Relaxed structures: Pd3Ni7

Films of Pd3Ni7 were cut with (100) or (110) faces. Each has the bulk's composition, and bare surfaces. Indices refer to the conventional cell of the ordered crystal (C2/m). On the cubic axes of the simpler crystal in which Ni and Pd aren't told apart, (100) is of the type {110} and (110) is of the type {511}. The in-plane lattice was held at the bulk's, and all atoms relaxed.

Pd3Ni7 (C2/m), spin-polarized, relaxed in r2SCAN:
{"group": "C2/m", "cell": {"a": 13.11, "b": 3.638, "c": 5.142, "beta": 101.82}, "sites": [["Ni", "2a", 0, 0, 0], ["Ni", "4i", 0.0969, 0.5, 0.8026], ["Ni", "4i", 0.1005, 0.5, 0.305], ["Ni", "4i", 0.1998, 0, 0.5975], ["Pd", "2c", 0, 0, 0.5], ["Pd", "4i", 0.1962, 0, 0.106]]}

The (100) surface of Pd3Ni7 (C2/m), 12.7 Å film, spin-polarized, relaxed in r2SCAN:
20
Lattice="3.6376 0 0 0 5.1423 0 0 0 24.4613" pbc="T T F"
Pd 1.819 1.338 6.474
Ni 1.819 3.91 6.598
Ni 0 0.063 7.737
Ni 0 2.621 7.723
Ni 1.819 1.343 8.99
Pd 1.819 3.913 9.034
Ni 0 0.048 10.306
Ni 0 2.62 10.276
Pd 1.819 1.33 11.524
Ni 1.819 3.953 11.594
Ni 0 0.079 12.867
Pd 0 2.703 12.937
Ni 1.819 1.412 14.186
Ni 1.819 3.985 14.156
Pd 0 0.119 15.427
Ni 0 2.69 15.471
Ni 1.819 1.411 16.738
Ni 1.819 3.969 16.725
Ni 0 0.122 17.863
Pd 0 2.695 17.987

The (110) surface of Pd3Ni7 (C2/m), 10.4 Å film, spin-polarized, relaxed in r2SCAN:
30
Lattice="5.1423 0.0004 0 -1.3436 6.6681 0 0 0 22.769" pbc="T T F"
Ni -0.044 5.938 6.644
Ni 2.485 5.874 6.649
Pd -0.007 3.377 7.138
Ni 2.522 3.515 7.346
Pd 2.581 1.075 7.759
Ni 0.001 0.964 7.875
Ni 1.229 5.206 8.612
Pd 3.797 5.225 8.64
Ni 1.274 2.714 9.247
Ni 3.879 2.668 9.269
Ni 1.303 0.318 9.945
Ni 3.819 0.262 9.96
Pd 0.017 4.397 10.728
Ni 2.522 4.461 10.698
Ni 0 1.993 11.384
Pd 2.571 1.993 11.384
Pd 3.782 6.258 12.041
Ni 1.276 6.194 12.071
Ni 1.323 3.724 12.809
Ni 3.84 3.669 12.824
Ni 1.263 1.318 13.5
Ni 3.869 1.273 13.522
Pd 0.002 5.43 14.129
Ni 2.569 5.449 14.157
Ni 0 3.023 14.894
Pd 2.562 2.911 15.01
Ni 2.621 0.472 15.423
Pd 0.007 0.609 15.631
Ni 3.843 4.717 16.125
Ni 1.314 4.781 16.12

The (110) surface of Pd3Ni7 (C2/m), 10.4 Å film, spin-polarized, relaxed in PBEsol:
30
Lattice="5.1 0 0 -1.3331 6.6203 0 0 0 22.769" pbc="T T F"
Ni 2.48 5.841 6.698
Ni -0.056 5.885 6.695
Pd -0.013 3.373 7.171
Ni 2.493 3.522 7.35
Pd 2.553 1.082 7.765
Ni -0.001 0.971 7.931
Ni 1.235 5.168 8.643
Pd 3.768 5.166 8.669
Ni 1.26 2.689 9.279
Ni 3.837 2.653 9.291
Ni 1.297 0.31 9.944
Ni 3.795 0.277 9.952
Pd 0.021 4.37 10.746
Ni 2.507 4.415 10.717
Ni 0 1.979 11.384
Pd 2.55 1.979 11.384
Pd 3.746 6.207 12.023
Ni 1.26 6.163 12.052
Ni 3.803 3.648 12.825
Ni 1.305 3.68 12.817
Ni 1.263 1.305 13.478
Ni 3.84 1.268 13.49
Pd -0.001 5.412 14.1
Ni 2.532 5.41 14.126
Ni 0.001 2.987 14.838
Pd 2.547 2.876 15.004
Ni 2.607 0.435 15.419
Pd 0.013 0.584 15.598
Ni 1.286 4.737 16.071
Ni 3.823 4.692 16.074
